Relaxed structures: Ba3CaSe4

One point defect at a time was put into Ba3CaSe4: Ca vacancy; Se vacancy (next to 2 Ba and 4 Ca); Ba vacancy (site 1 of 2). The perfect cell has 32 atoms. Its lattice was held, and the atoms relaxed.

Ba3CaSe4 (P4/mmm), relaxed in r2SCAN (VASP):
{"group": "P4/mmm", "cell": {"a": 4.611, "c": 12.945}, "sites": [["Ba", "1c", 0.5, 0.5, 0], ["Ba", "2g", 0, 0, 0.2567], ["Ca", "1d", 0.5, 0.5, 0.5], ["Se", "1a", 0, 0, 0], ["Se", "1b", 0, 0, 0.5], ["Se", "2h", 0.5, 0.5, 0.2636]]}

A neutral Ca vacancy in Ba3CaSe4 (P4/mmm), 32-atom cell, spin-polarized, relaxed in r2SCAN (VASP):
{"group": "I4/mmm", "cell": {"a": 9.221, "c": 25.891}, "sites": [["Ba", "4d", 0, 0.5, 0.25], ["Ba", "4e", 0, 0, 0.2537], ["Ba", "16m", 0.2469, 0.2469, 0.121], ["Ca", "2b", 0, 0, 0.5], ["Ca", "4c", 0, 0.5, 0], ["Se", "4e", 0, 0, 0.1304], ["Se", "4e", 0, 0, 0.3805], ["Se", "8f", 0.25, 0.25, 0.25], ["Se", "8g", 0, 0.5, 0.1173], ["Se", "8h", 0.2283, 0.2283, 0.5]]}

A neutral Ca vacancy in Ba3CaSe4 (P4/mmm), 32-atom cell, spin-polarized, relaxed in PBEsol (GPAW):
{"group": "I4/mmm", "cell": {"a": 9.118, "c": 25.595}, "sites": [["Ba", "4d", 0, 0.5, 0.25], ["Ba", "4e", 0, 0, 0.2538], ["Ba", "16m", 0.2468, 0.2468, 0.121], ["Ca", "2b", 0, 0, 0.5], ["Ca", "4c", 0, 0.5, 0], ["Se", "4e", 0, 0, 0.1306], ["Se", "4e", 0, 0, 0.3804], ["Se", "8f", 0.25, 0.25, 0.25], ["Se", "8g", 0, 0.5, 0.1176], ["Se", "8h", 0.2279, 0.2279, 0.5]]}

A neutral Se vacancy (next to 2 Ba and 4 Ca) in Ba3CaSe4 (P4/mmm), 32-atom cell, relaxed in r2SCAN (VASP):
{"group": "I4/mmm", "cell": {"a": 9.221, "c": 25.891}, "sites": [["Ba", "4e", 0, 0, 0.1147], ["Ba", "4e", 0, 0, 0.3756], ["Ba", "8f", 0.25, 0.25, 0.25], ["Ba", "8g", 0, 0.5, 0.1217], ["Ca", "8h", 0.2387, 0.2387, 0.5], ["Se", "2b", 0, 0, 0.5], ["Se", "4c", 0, 0.5, 0], ["Se", "4d", 0, 0.5, 0.25], ["Se", "4e", 0, 0, 0.2463], ["Se", "16m", 0.2494, 0.2494, 0.3826]]}

A neutral Se vacancy (next to 2 Ba and 4 Ca) in Ba3CaSe4 (P4/mmm), 32-atom cell, relaxed in PBEsol (GPAW):
{"group": "I4/mmm", "cell": {"a": 9.118, "c": 25.595}, "sites": [["Ba", "4e", 0, 0, 0.1159], ["Ba", "4e", 0, 0, 0.3748], ["Ba", "8f", 0.25, 0.25, 0.25], ["Ba", "8g", 0, 0.5, 0.1221], ["Ca", "8h", 0.2362, 0.2362, 0.5], ["Se", "2b", 0, 0, 0.5], ["Se", "4c", 0, 0.5, 0], ["Se", "4d", 0, 0.5, 0.25], ["Se", "4e", 0, 0, 0.2457], ["Se", "16m", 0.2495, 0.2495, 0.3829]]}

A neutral Ba vacancy (site 1 of 2) in Ba3CaSe4 (P4/mmm), 32-atom cell, spin-polarized, relaxed in r2SCAN (VASP):
{"group": "I4/mmm", "cell": {"a": 9.221, "c": 25.891}, "sites": [["Ba", "2b", 0, 0, 0.5], ["Ba", "4c", 0, 0.5, 0], ["Ba", "16m", 0.2459, 0.2459, 0.1268], ["Ca", "4d", 0, 0.5, 0.25], ["Ca", "4e", 0, 0, 0.2534], ["Se", "4e", 0, 0, 0.1424], ["Se", "4e", 0, 0, 0.3685], ["Se", "8f", 0.25, 0.25, 0.25], ["Se", "8g", 0, 0.5, 0.1326], ["Se", "8h", 0.2438, 0.2438, 0.5]]}

A neutral Ba vacancy (site 1 of 2) in Ba3CaSe4 (P4/mmm), 32-atom cell, spin-polarized, relaxed in PBEsol (GPAW):
{"group": "I4/mmm", "cell": {"a": 9.118, "c": 25.595}, "sites": [["Ba", "2b", 0, 0, 0.5], ["Ba", "4c", 0, 0.5, 0], ["Ba", "16m", 0.2459, 0.2459, 0.1265], ["Ca", "4d", 0, 0.5, 0.25], ["Ca", "4e", 0, 0, 0.2536], ["Se", "4e", 0, 0, 0.1428], ["Se", "4e", 0, 0, 0.3686], ["Se", "8f", 0.25, 0.25, 0.25], ["Se", "8g", 0, 0.5, 0.1326], ["Se", "8h", 0.2448, 0.2448, 0.5]]}
